Relaxed structures: Pd3Cu3In2

In Pd3Cu3In2, one Pd atom in 12 (site 2 of 3) was replaced by Ag, Cd or Pt. All runs used one cell of 32 atoms, in which the atoms and the lattice relaxed.

Pd3Cu3In2 (Pmmm), relaxed in HISS:
{"group": "Pmmm", "cell": {"a": 3.985, "b": 4.022, "c": 7.525}, "sites": [["Cu", "1h", 0.5, 0.5, 0.5], ["Cu", "2r", 0, 0.5, 0.2524], ["In", "2s", 0.5, 0, 0.2485], ["Pd", "1a", 0, 0, 0], ["Pd", "1c", 0, 0, 0.5], ["Pd", "1f", 0.5, 0.5, 0]]}

Ag substituting for Pd (site 2 of 3) in Pd3Cu3In2 (Pmmm), 1 in 12, relaxed in r2SCAN:
{"group": "Fmmm", "cell": {"a": 7.966, "b": 15.237, "c": 15.852}, "sites": [["Ag", "4b", 0, 0, 0.5], ["Cu", "16m", 0, 0.1234, 0.1261], ["Cu", "16m", 0, 0.1243, 0.375], ["Cu", "16n", 0.2453, 0, 0.1249], ["In", "16k", 0.25, 0.1245, 0.25], ["In", "16o", 0.2429, 0.1268, 0], ["Pd", "4a", 0, 0, 0], ["Pd", "8c", 0, 0.25, 0.25], ["Pd", "8h", 0, 0.2465, 0.5], ["Pd", "8i", 0, 0, 0.2521], ["Pd", "16j", 0.25, 0.25, 0.1257]]}

Ag substituting for Pd (site 2 of 3) in Pd3Cu3In2 (Pmmm), 1 in 12, relaxed in PBEsol:
{"group": "Fmmm", "cell": {"a": 7.903, "b": 15.236, "c": 15.679}, "sites": [["Ag", "4b", 0, 0, 0.5], ["Cu", "16m", 0, 0.1239, 0.126], ["Cu", "16m", 0, 0.1247, 0.375], ["Cu", "16n", 0.2454, 0, 0.125], ["In", "16k", 0.25, 0.1244, 0.25], ["In", "16o", 0.2437, 0.1265, 0], ["Pd", "4a", 0, 0, 0], ["Pd", "8c", 0, 0.25, 0.25], ["Pd", "8h", 0, 0.247, 0.5], ["Pd", "8i", 0, 0, 0.2519], ["Pd", "16j", 0.25, 0.25, 0.1256]]}

Ag substituting for Pd (site 2 of 3) in Pd3Cu3In2 (Pmmm), 1 in 12, relaxed in HSE06:
{"group": "Fmmm", "cell": {"a": 8.021, "b": 15.166, "c": 16.102}, "sites": [["Ag", "4a", 0, 0, 0], ["Cu", "16m", 0, 0.1242, 0.3738], ["Cu", "16m", 0, 0.1248, 0.1252], ["Cu", "16n", 0.2454, 0, 0.3751], ["In", "16k", 0.25, 0.1252, 0.25], ["In", "16o", 0.2416, 0.1279, 0.5], ["Pd", "4b", 0, 0, 0.5], ["Pd", "8c", 0, 0.25, 0.25], ["Pd", "8h", 0, 0.2458, 0], ["Pd", "8i", 0, 0, 0.2481], ["Pd", "16j", 0.25, 0.25, 0.1257]]}

Cd substituting for Pd (site 2 of 3) in Pd3Cu3In2 (Pmmm), 1 in 12, relaxed in r2SCAN:
{"group": "Fmmm", "cell": {"a": 7.993, "b": 15.33, "c": 15.825}, "sites": [["Cd", "4b", 0, 0, 0.5], ["Cu", "16m", 0, 0.1236, 0.1274], ["Cu", "16m", 0, 0.1249, 0.3749], ["Cu", "16n", 0.242, 0, 0.1247], ["In", "16k", 0.25, 0.1242, 0.25], ["In", "16o", 0.2357, 0.1289, 0], ["Pd", "4a", 0, 0, 0], ["Pd", "8c", 0, 0.25, 0.25], ["Pd", "8h", 0, 0.2432, 0.5], ["Pd", "8i", 0, 0, 0.2533], ["Pd", "16j", 0.25, 0.25, 0.1264]]}

Cd substituting for Pd (site 2 of 3) in Pd3Cu3In2 (Pmmm), 1 in 12, relaxed in PBEsol:
{"group": "Fmmm", "cell": {"a": 7.928, "b": 15.346, "c": 15.632}, "sites": [["Cd", "4b", 0, 0, 0.5], ["Cu", "16m", 0, 0.1241, 0.1272], ["Cu", "16m", 0, 0.1255, 0.375], ["Cu", "16n", 0.2422, 0, 0.1248], ["In", "16k", 0.25, 0.1241, 0.25], ["In", "16o", 0.237, 0.1286, 0], ["Pd", "4a", 0, 0, 0], ["Pd", "8c", 0, 0.25, 0.25], ["Pd", "8h", 0, 0.2442, 0.5], ["Pd", "8i", 0, 0, 0.2533], ["Pd", "16j", 0.25, 0.25, 0.1263]]}

Cd substituting for Pd (site 2 of 3) in Pd3Cu3In2 (Pmmm), 1 in 12, relaxed in HSE06:
{"group": "Fmmm", "cell": {"a": 8.089, "b": 15.097, "c": 16.185}, "sites": [["Cd", "4b", 0, 0, 0.5], ["Cu", "16m", 0, 0.1244, 0.1273], ["Cu", "16m", 0, 0.1246, 0.3742], ["Cu", "16n", 0.2422, 0, 0.1245], ["In", "16k", 0.25, 0.1247, 0.25], ["In", "16o", 0.2332, 0.1302, 0], ["Pd", "4a", 0, 0, 0], ["Pd", "8c", 0, 0.25, 0.25], ["Pd", "8h", 0, 0.241, 0.5], ["Pd", "8i", 0, 0, 0.2526], ["Pd", "16j", 0.25, 0.25, 0.1264]]}

Pt substituting for Pd (site 2 of 3) in Pd3Cu3In2 (Pmmm), 1 in 12, relaxed in r2SCAN:
{"group": "Fmmm", "cell": {"a": 7.942, "b": 15.156, "c": 15.882}, "sites": [["Cu", "16m", 0, 0.1226, 0.375], ["Cu", "16m", 0, 0.1233, 0.1247], ["Cu", "16n", 0.2475, 0, 0.3753], ["In", "16k", 0.25, 0.1249, 0.25], ["In", "16o", 0.2496, 0.1252, 0], ["Pd", "4a", 0, 0, 0], ["Pd", "8c", 0, 0.25, 0.25], ["Pd", "8h", 0, 0.2496, 0], ["Pd", "8i", 0, 0, 0.248], ["Pd", "16j", 0.25, 0.25, 0.125], ["Pt", "4b", 0, 0, 0.5]]}

Pt substituting for Pd (site 2 of 3) in Pd3Cu3In2 (Pmmm), 1 in 12, relaxed in PBEsol:
{"group": "Fmmm", "cell": {"a": 7.885, "b": 15.15, "c": 15.712}, "sites": [["Cu", "16m", 0, 0.1231, 0.125], ["Cu", "16m", 0, 0.1237, 0.3752], ["Cu", "16n", 0.2478, 0, 0.1247], ["In", "16k", 0.25, 0.1248, 0.25], ["In", "16o", 0.2492, 0.1252, 0.5], ["Pd", "4b", 0, 0, 0.5], ["Pd", "8c", 0, 0.25, 0.25], ["Pd", "8h", 0, 0.2499, 0.5], ["Pd", "8i", 0, 0, 0.2517], ["Pd", "16j", 0.25, 0.25, 0.125], ["Pt", "4a", 0, 0, 0]]}

Pt substituting for Pd (site 2 of 3) in Pd3Cu3In2 (Pmmm), 1 in 12, relaxed in HISS:
{"group": "Fmmm", "cell": {"a": 7.969, "b": 15.06, "c": 16.082}, "sites": [["Cu", "16m", 0, 0.1232, 0.3751], ["Cu", "16m", 0, 0.1238, 0.1247], ["Cu", "16n", 0.2466, 0, 0.3754], ["In", "16k", 0.25, 0.126, 0.25], ["In", "16o", 0.2492, 0.1259, 0.5], ["Pd", "4a", 0, 0, 0], ["Pd", "8c", 0, 0.25, 0.25], ["Pd", "8h", 0, 0.2488, 0], ["Pd", "8i", 0, 0, 0.2479], ["Pd", "16j", 0.25, 0.25, 0.1249], ["Pt", "4b", 0, 0, 0.5]]}

Pt substituting for Pd (site 2 of 3) in Pd3Cu3In2 (Pmmm), 1 in 12, relaxed in HSE06:
{"group": "Fmmm", "cell": {"a": 7.983, "b": 15.132, "c": 16.074}, "sites": [["Cu", "16m", 0, 0.1233, 0.3751], ["Cu", "16m", 0, 0.1239, 0.1247], ["Cu", "16n", 0.2469, 0, 0.3754], ["In", "16k", 0.25, 0.1258, 0.25], ["In", "16o", 0.2496, 0.1259, 0.5], ["Pd", "4a", 0, 0, 0], ["Pd", "8c", 0, 0.25, 0.25], ["Pd", "8h", 0, 0.2491, 0], ["Pd", "8i", 0, 0, 0.248], ["Pd", "16j", 0.25, 0.25, 0.1249], ["Pt", "4b", 0, 0, 0.5]]}
